Relaxed structures: SrPt2CuSi2

The outermost plane of Pt on both faces of a (10-10) film of SrPt2CuSi2 was replaced by Co, Ni or Pd. The film has 18 atoms in its cell. They relaxed, at the in-plane lattice that an earlier step gave it.

A (10-10) film of SrPt2CuSi2, about 11 Å thick (on the ordered crystal's own axes), relaxed in PBEsol:
18
Lattice="4.1477 0.0002 0 -0.001 7.1721 0 0 0 22.5838" pbc="T T F"
Si 0 4.762 6.53
Pt 0 2.441 6.709
Sr 2.075 0.041 7.442
Cu 2.074 3.774 7.593
Pt 0 4.87 8.923
Si 0.001 2.254 8.959
Si 2.074 4.858 10.047
Pt 2.075 2.3 10.142
Sr 0.001 0.001 11.292
Cu 0.001 3.587 11.292
Pt 2.074 4.874 12.442
Si 2.075 2.316 12.537
Si 0 4.92 13.625
Pt 0.001 2.304 13.661
Cu 2.075 3.4 14.991
Sr 2.074 7.133 15.142
Pt 0.001 4.732 15.875
Si 0.001 2.411 16.054

A (10-10) film of SrPt2CuSi2, about 11 Å thick (on the ordered crystal's own axes), relaxed in r2SCAN:
18
Lattice="4.1477 0.0002 0 -0.001 7.1721 0 0 0 22.5838" pbc="T T F"
Si 0 4.78 6.5
Pt 0 2.456 6.701
Sr 2.075 0.044 7.374
Cu 2.074 3.826 7.527
Si 0.001 2.234 8.945
Pt 0 4.861 8.908
Si 2.074 4.862 10.036
Pt 2.075 2.309 10.139
Sr 0.001 0.001 11.292
Cu 0.001 3.587 11.292
Pt 2.074 4.864 12.445
Si 2.075 2.312 12.548
Si 0 4.939 13.639
Pt 0.001 2.313 13.676
Cu 2.075 3.348 15.056
Sr 2.074 7.13 15.209
Pt 0.001 4.718 15.883
Si 0.001 2.393 16.084

A (10-10) film of SrPt2CuSi2, about 11 Å thick (on the ordered crystal's own axes), with Co for the outermost Pt, spin-polarized, relaxed in PBEsol:
18
Lattice="4.1477 0.0002 0 -0.001 7.1721 0 0 0 22.5243" pbc="T T F"
Si 0 4.819 6.514
Co 0 2.67 6.78
Sr 2.075 0.079 7.509
Cu 2.074 3.715 7.588
Si 0.001 2.274 8.894
Pt 0 4.872 8.9
Si 2.074 4.861 10.032
Pt 2.075 2.307 10.107
Sr 0.001 0.001 11.262
Cu 0.001 3.587 11.262
Pt 2.074 4.867 12.418
Si 2.075 2.313 12.492
Pt 0.001 2.301 13.624
Si 0 4.899 13.63
Cu 2.075 3.459 14.936
Sr 2.074 7.095 15.015
Co 0.001 4.504 15.744
Si 0.001 2.354 16.01

A (10-10) film of SrPt2CuSi2, about 11 Å thick (on the ordered crystal's own axes), with Co for the outermost Pt, spin-polarized, relaxed in r2SCAN (doubtful):
18
Lattice="4.1477 0.0002 0 -0.001 7.1721 0 0 0 22.5243" pbc="T T F"
Si 0 4.89 6.484
Co 0 2.724 6.73
Sr 2.075 0.061 7.455
Cu 2.074 3.768 7.553
Si 0.001 2.238 8.857
Pt 0 4.834 8.893
Si 2.074 4.873 10.036
Pt 2.075 2.318 10.085
Sr 0.001 0.001 11.262
Cu 0.001 3.587 11.262
Pt 2.074 4.855 12.44
Si 2.075 2.301 12.489
Pt 0.001 2.339 13.632
Si 0 4.936 13.668
Cu 2.075 3.405 14.972
Sr 2.074 7.113 15.07
Co 0.001 4.449 15.795
Si 0.001 2.284 16.04

A (10-10) film of SrPt2CuSi2, about 11 Å thick (on the ordered crystal's own axes), with Ni for the outermost Pt, relaxed in PBEsol:
18
Lattice="4.1477 0.0002 0 -0.001 7.1721 0 0 0 22.5243" pbc="T T F"
Si 0 4.811 6.523
Ni 0 2.642 6.781
Sr 2.075 0.089 7.471
Cu 2.074 3.753 7.562
Si 0.001 2.279 8.893
Pt 0 4.871 8.905
Si 2.074 4.867 10.023
Pt 2.075 2.31 10.109
Sr 0.001 0.001 11.262
Cu 0.001 3.587 11.262
Pt 2.074 4.863 12.416
Si 2.075 2.307 12.501
Pt 0.001 2.303 13.62
Si 0 4.894 13.631
Cu 2.075 3.421 14.962
Sr 2.074 7.085 15.053
Ni 0.001 4.532 15.743
Si 0.001 2.362 16.002

A (10-10) film of SrPt2CuSi2, about 11 Å thick (on the ordered crystal's own axes), with Ni for the outermost Pt, relaxed in r2SCAN:
18
Lattice="4.1477 0.0002 0 -0.001 7.1721 0 0 0 22.5243" pbc="T T F"
Si 0 4.822 6.499
Ni 0 2.655 6.77
Sr 2.075 0.087 7.409
Cu 2.074 3.775 7.517
Si 0.001 2.261 8.874
Pt 0 4.854 8.89
Si 2.074 4.866 10.017
Pt 2.075 2.312 10.102
Sr 0.001 0.001 11.262
Cu 0.001 3.587 11.262
Pt 2.074 4.862 12.422
Si 2.075 2.308 12.508
Pt 0.001 2.32 13.634
Si 0 4.913 13.65
Cu 2.075 3.399 15.007
Sr 2.074 7.087 15.115
Ni 0.001 4.519 15.754
Si 0.001 2.352 16.025

A (10-10) film of SrPt2CuSi2, about 11 Å thick (on the ordered crystal's own axes), with Pd for the outermost Pt, relaxed in PBEsol:
18
Lattice="4.1477 0.0002 0 -0.001 7.1721 0 0 0 22.5243" pbc="T T F"
Si 0 4.826 6.538
Pd 0 2.499 6.607
Sr 2.075 0.03 7.467
Cu 2.074 3.801 7.57
Si 0.001 2.261 8.873
Pt 0 4.854 8.923
Si 2.074 4.85 10.049
Pt 2.075 2.301 10.078
Sr 0.001 0.001 11.262
Cu 0.001 3.587 11.262
Pt 2.074 4.873 12.446
Si 2.075 2.324 12.475
Pt 0.001 2.32 13.601
Si 0 4.912 13.651
Cu 2.075 3.373 14.955
Sr 2.074 7.144 15.058
Pd 0.001 4.674 15.917
Si 0.001 2.348 15.987

A (10-10) film of SrPt2CuSi2, about 11 Å thick (on the ordered crystal's own axes), with Pd for the outermost Pt, relaxed in r2SCAN:
18
Lattice="4.1477 0.0002 0 -0.001 7.1721 0 0 0 22.5243" pbc="T T F"
Si 0 4.84 6.513
Pd 0 2.505 6.584
Sr 2.075 0.03 7.412
Cu 2.074 3.834 7.515
Si 0.001 2.24 8.854
Pt 0 4.836 8.908
Si 2.074 4.849 10.044
Pt 2.075 2.305 10.069
Sr 0.001 0.001 11.262
Cu 0.001 3.587 11.262
Si 2.075 2.325 12.481
Pt 2.074 4.869 12.455
Pt 0.001 2.338 13.616
Si 0 4.934 13.67
Cu 2.075 3.34 15.01
Sr 2.074 7.144 15.112
Pd 0.001 4.668 15.94
Si 0.001 2.334 16.011
